Relaxed structures: Cd4S3Se

Shear strain was applied to Cd4S3Se between [100] and [001]. The strain is the decrease of the right angle between them, in hundredths of a radian. Indices refer to the conventional cell of the ordered crystal (Pm). On the hexagonal axes of the simpler crystal in which S and Se aren't told apart, [001] is of the type <10-10> and [100] is of the type <0001>. Only the atoms relaxed in the strained cells.

Cd4S3Se (Pm), +1.5% shear strain between [100] and [001], relaxed in HSE06 (VASP):
{"group": "Pm", "cell": {"a": 6.858, "b": 4.215, "c": 7.305, "beta": 90.83}, "sites": [["Cd", "1a", 0.0152, 0, 0.8374], ["Cd", "1a", 0.5167, 0, 0.1623], ["Cd", "1b", 0.5173, 0.5, 0.6798], ["Cd", "1b", 0.998, 0.5, 0.3385], ["S", "1a", 0.3889, 0, 0.8346], ["S", "1a", 0.8887, 0, 0.1665], ["S", "1b", 0.8903, 0.5, 0.6732], ["Se", "1b", 0.3858, 0.5, 0.338]]}

Cd4S3Se (Pm), +1.5% shear strain between [100] and [001], relaxed in PBEsol (VASP):
{"group": "Pm", "cell": {"a": 6.797, "b": 4.173, "c": 7.228, "beta": 90.83}, "sites": [["Cd", "1a", 0.0156, 0, 0.8375], ["Cd", "1a", 0.5171, 0, 0.1618], ["Cd", "1b", 0.518, 0.5, 0.6801], ["Cd", "1b", 0.9973, 0.5, 0.3387], ["S", "1a", 0.3886, 0, 0.834], ["S", "1a", 0.8887, 0, 0.1663], ["S", "1b", 0.8904, 0.5, 0.6736], ["Se", "1b", 0.3851, 0.5, 0.3381]]}

Cd4S3Se (Pm), +1.5% shear strain between [100] and [001], relaxed in r2SCAN (VASP):
{"group": "Pm", "cell": {"a": 6.853, "b": 4.209, "c": 7.293, "beta": 90.84}, "sites": [["Cd", "1a", 0.0155, 0, 0.8376], ["Cd", "1a", 0.5169, 0, 0.1621], ["Cd", "1b", 0.5176, 0.5, 0.6798], ["Cd", "1b", 0.9976, 0.5, 0.3387], ["S", "1a", 0.3888, 0, 0.8342], ["S", "1a", 0.8887, 0, 0.1664], ["S", "1b", 0.8903, 0.5, 0.6735], ["Se", "1b", 0.3854, 0.5, 0.338]]}

Cd4S3Se (Pm), +3% shear strain between [100] and [001], relaxed in HSE06 (VASP):
{"group": "Pm", "cell": {"a": 6.858, "b": 4.215, "c": 7.305, "beta": 91.69}, "sites": [["Cd", "1a", 0.0152, 0, 0.8386], ["Cd", "1a", 0.5168, 0, 0.1627], ["Cd", "1b", 0.5172, 0.5, 0.6801], ["Cd", "1b", 0.998, 0.5, 0.3397], ["S", "1a", 0.3888, 0, 0.8334], ["S", "1a", 0.8888, 0, 0.1661], ["S", "1b", 0.8902, 0.5, 0.6729], ["Se", "1b", 0.3857, 0.5, 0.3367]]}

Cd4S3Se (Pm), +3% shear strain between [100] and [001], relaxed in PBEsol (VASP):
{"group": "Pm", "cell": {"a": 6.798, "b": 4.173, "c": 7.229, "beta": 91.69}, "sites": [["Cd", "1a", 0.0157, 0, 0.8388], ["Cd", "1a", 0.5172, 0, 0.1622], ["Cd", "1b", 0.5179, 0.5, 0.6804], ["Cd", "1b", 0.9973, 0.5, 0.3399], ["S", "1a", 0.3886, 0, 0.8328], ["S", "1a", 0.8888, 0, 0.166], ["S", "1b", 0.8903, 0.5, 0.6733], ["Se", "1b", 0.385, 0.5, 0.3368]]}

Cd4S3Se (Pm), +3% shear strain between [100] and [001], relaxed in r2SCAN (VASP):
{"group": "Pm", "cell": {"a": 6.854, "b": 4.209, "c": 7.293, "beta": 91.7}, "sites": [["Cd", "1a", 0.0156, 0, 0.8387], ["Cd", "1a", 0.517, 0, 0.1626], ["Cd", "1b", 0.5176, 0.5, 0.6803], ["Cd", "1b", 0.9976, 0.5, 0.3398], ["S", "1a", 0.3887, 0, 0.8331], ["S", "1a", 0.8888, 0, 0.166], ["S", "1b", 0.8903, 0.5, 0.6731], ["Se", "1b", 0.3854, 0.5, 0.3367]]}

Cd4S3Se (Pm), +4.5% shear strain between [100] and [001], relaxed in HSE06 (VASP):
{"group": "Pm", "cell": {"a": 6.859, "b": 4.215, "c": 7.306, "beta": 92.55}, "sites": [["Cd", "1a", 0.0153, 0, 0.8397], ["Cd", "1a", 0.517, 0, 0.1632], ["Cd", "1b", 0.5171, 0.5, 0.6805], ["Cd", "1b", 0.9981, 0.5, 0.3408], ["S", "1a", 0.3887, 0, 0.8323], ["S", "1a", 0.8889, 0, 0.1658], ["S", "1b", 0.8901, 0.5, 0.6726], ["Se", "1b", 0.3857, 0.5, 0.3354]]}

Cd4S3Se (Pm), +4.5% shear strain between [100] and [001], relaxed in PBEsol (VASP):
{"group": "Pm", "cell": {"a": 6.799, "b": 4.173, "c": 7.23, "beta": 92.55}, "sites": [["Cd", "1a", 0.0158, 0, 0.84], ["Cd", "1a", 0.5173, 0, 0.1627], ["Cd", "1b", 0.5178, 0.5, 0.6808], ["Cd", "1b", 0.9973, 0.5, 0.3411], ["S", "1a", 0.3885, 0, 0.8316], ["S", "1a", 0.8889, 0, 0.1656], ["S", "1b", 0.8902, 0.5, 0.673], ["Se", "1b", 0.385, 0.5, 0.3354]]}

Cd4S3Se (Pm), +4.5% shear strain between [100] and [001], relaxed in r2SCAN (VASP):
{"group": "Pm", "cell": {"a": 6.855, "b": 4.209, "c": 7.294, "beta": 92.56}, "sites": [["Cd", "1a", 0.0157, 0, 0.84], ["Cd", "1a", 0.5171, 0, 0.163], ["Cd", "1b", 0.5175, 0.5, 0.6806], ["Cd", "1b", 0.9976, 0.5, 0.3411], ["S", "1a", 0.3886, 0, 0.8318], ["S", "1a", 0.8888, 0, 0.1657], ["S", "1b", 0.8902, 0.5, 0.6729], ["Se", "1b", 0.3853, 0.5, 0.3353]]}
